Relaxed structures: Sn

Films of Sn with (001) faces were cut to different thicknesses. Hydrogen caps every broken bond. The in-plane lattice was held at the bulk's, and all atoms relaxed.

The (001) surface of Sn (Fd-3m), 14.9 Å film, hydrogen-capped, relaxed in PBE (GPAW):
13
Lattice="4.6921 0 0 0 4.6921 0 0 0 28.2917" pbc="T T F"
H 0.961 0 6.537
H 3.731 0 6.537
Sn 2.346 0 7.576
Sn 2.346 2.346 9.19
Sn 0 2.346 10.837
Sn 0 0 12.49
Sn 2.346 0 14.146
Sn 2.346 2.346 15.802
Sn 0 2.346 17.455
Sn 0 0 19.102
Sn 2.346 0 20.716
H 2.346 1.385 21.755
H 2.346 3.307 21.755

The (001) surface of Sn (Fd-3m), 19.9 Å film, hydrogen-capped, relaxed in PBE (GPAW):
16
Lattice="4.6921 0 0 0 4.6921 0 0 0 33.2683" pbc="T T F"
H 0.961 0 6.524
H 3.731 0 6.524
Sn 2.346 0 7.565
Sn 2.346 2.346 9.181
Sn 0 2.346 10.829
Sn 0 0 12.486
Sn 2.346 0 14.143
Sn 2.346 2.346 15.805
Sn 0 2.346 17.463
Sn 0 0 19.126
Sn 2.346 0 20.783
Sn 2.346 2.346 22.439
Sn 0 2.346 24.087
Sn 0 0 25.704
H 1.385 0 26.744
H 3.307 0 26.744
